Relaxed structures: Mn2InB2

In Mn2InB2, every B atom was replaced by C, P or Ga. Each began in the structure of Mn2InB2, and the atoms and the lattice relaxed within its symmetry.

Mn2InB2 (Cmmm), relaxed in BEEF-vdW (VASP):
{"group": "Cmmm", "cell": {"a": 2.894, "b": 12.604, "c": 2.904}, "sites": [["B", "4j", 0, 0.2882, 0.5], ["In", "2c", 0, 0.5, 0.5], ["Mn", "4i", 0, 0.1624, 0]]}

Mn2InB2 (Cmmm), relaxed in HISS (our DFT code):
{"group": "Cmmm", "cell": {"a": 2.896, "b": 12.302, "c": 2.805}, "sites": [["B", "4j", 0, 0.2889, 0.5], ["In", "2c", 0, 0.5, 0.5], ["Mn", "4i", 0, 0.1633, 0]]}

Mn2InB2 (Cmmm), relaxed in LDA (CP2K):
{"group": "Cmmm", "cell": {"a": 2.833, "b": 12.341, "c": 2.839}, "sites": [["B", "4j", 0, 0.2888, 0.5], ["In", "2c", 0, 0.5, 0.5], ["Mn", "4i", 0, 0.1619, 0]]}

Mn2InC2 (Cmmm), spin-polarized, not the ground state, unstable to distortion according to a learned potential, relaxed in BEEF-vdW (VASP):
{"group": "Cmmm", "cell": {"a": 2.637, "b": 14.926, "c": 3.095}, "sites": [["C", "4j", 0, 0.2757, 0.5], ["In", "2c", 0, 0.5, 0.5], ["Mn", "4i", 0, 0.1561, 0]]}

Mn2InC2 (Cmmm), spin-polarized, not the ground state, unstable to distortion according to a learned potential, relaxed in r2SCAN (our DFT code) (doubtful):
{"group": "Cmmm", "cell": {"a": 2.628, "b": 15.031, "c": 3.129}, "sites": [["C", "4j", 0, 0.2741, 0.5], ["In", "2c", 0, 0.5, 0.5], ["Mn", "4i", 0, 0.153, 0]]}

Mn2InC2 (Cmmm), spin-polarized, not the ground state, unstable to distortion according to a learned potential, relaxed in HSE06 (our DFT code) (doubtful):
{"group": "Cmmm", "cell": {"a": 2.643, "b": 15.603, "c": 3.197}, "sites": [["C", "4j", 0, 0.2726, 0.5], ["In", "2c", 0, 0.5, 0.5], ["Mn", "4i", 0, 0.1523, 0]]}

Mn2InP2 (Cmmm), spin-polarized, not the ground state, unstable to distortion according to a learned potential, relaxed in BEEF-vdW (VASP) (doubtful):
{"group": "Cmmm", "cell": {"a": 3.832, "b": 16.695, "c": 2.851}, "sites": [["In", "2c", 0, 0.5, 0.5], ["Mn", "4i", 0, 0.2044, 0], ["P", "4j", 0, 0.3208, 0.5]]}

Mn2InGa2 (Cmmm), spin-polarized, not the ground state, relaxed in BEEF-vdW (VASP):
{"group": "Cmmm", "cell": {"a": 4.084, "b": 14.6, "c": 2.877}, "sites": [["Ga", "4j", 0, 0.3047, 0.5], ["In", "2c", 0, 0.5, 0.5], ["Mn", "4i", 0, 0.1227, 0]]}

Mn2InGa2 (Cmmm), spin-polarized, not the ground state, relaxed in r2SCAN (our DFT code) (doubtful):
{"group": "Cmmm", "cell": {"a": 4.107, "b": 14.329, "c": 2.876}, "sites": [["Ga", "4j", 0, 0.3034, 0.5], ["In", "2c", 0, 0.5, 0.5], ["Mn", "4i", 0, 0.1214, 0]]}

Mn2InGa2 (Cmmm), spin-polarized, not the ground state, relaxed in HISS (our DFT code) (doubtful):
{"group": "Cmmm", "cell": {"a": 4.218, "b": 14.413, "c": 3.032}, "sites": [["Ga", "4j", 0, 0.3013, 0.5], ["In", "2c", 0, 0.5, 0.5], ["Mn", "4i", 0, 0.1161, 0]]}

Mn2InGa2 (Cmmm), spin-polarized, not the ground state, relaxed in HSE06 (our DFT code) (doubtful):
{"group": "Cmmm", "cell": {"a": 4.203, "b": 14.477, "c": 2.996}, "sites": [["Ga", "4j", 0, 0.3026, 0.5], ["In", "2c", 0, 0.5, 0.5], ["Mn", "4i", 0, 0.1178, 0]]}

Mn2InGa2 (Cmmm), spin-polarized, not the ground state, relaxed in LDA (CP2K):
{"group": "Cmmm", "cell": {"a": 3.848, "b": 14.082, "c": 2.77}, "sites": [["Ga", "4j", 0, 0.3059, 0.5], ["In", "2c", 0, 0.5, 0.5], ["Mn", "4i", 0, 0.121, 0]]}

Mn2InP2 (Cmmm), held on the lattice of Mn2InB2, relaxed in PBEsol (our DFT code):
{"group": "Cmmm", "cell": {"a": 2.861, "b": 12.42, "c": 2.865}, "sites": [["In", "2c", 0, 0.5, 0.5], ["Mn", "4i", 0, 0.1166, 0], ["P", "4j", 0, 0.31, 0.5]]}

Mn2InP2 (Cmmm), held on the lattice of Mn2InB2, relaxed in BEEF-vdW (VASP):
{"group": "Cmmm", "cell": {"a": 2.894, "b": 12.603, "c": 2.904}, "sites": [["In", "2c", 0, 0.5, 0.5], ["Mn", "4i", 0, 0.1177, 0], ["P", "4j", 0, 0.3094, 0.5]]}

Mn2InP2 (Cmmm), held on the lattice of Mn2InB2, relaxed in r2SCAN (our DFT code):
{"group": "Cmmm", "cell": {"a": 2.876, "b": 12.484, "c": 2.87}, "sites": [["In", "2c", 0, 0.5, 0.5], ["Mn", "4i", 0, 0.1171, 0], ["P", "4j", 0, 0.3098, 0.5]]}

Mn2InP2 (Cmmm), held on the lattice of Mn2InB2, relaxed in HSE06 (our DFT code):
{"group": "Cmmm", "cell": {"a": 2.887, "b": 12.413, "c": 2.834}, "sites": [["In", "2c", 0, 0.5, 0.5], ["Mn", "4i", 0, 0.1188, 0], ["P", "4j", 0, 0.3098, 0.5]]}
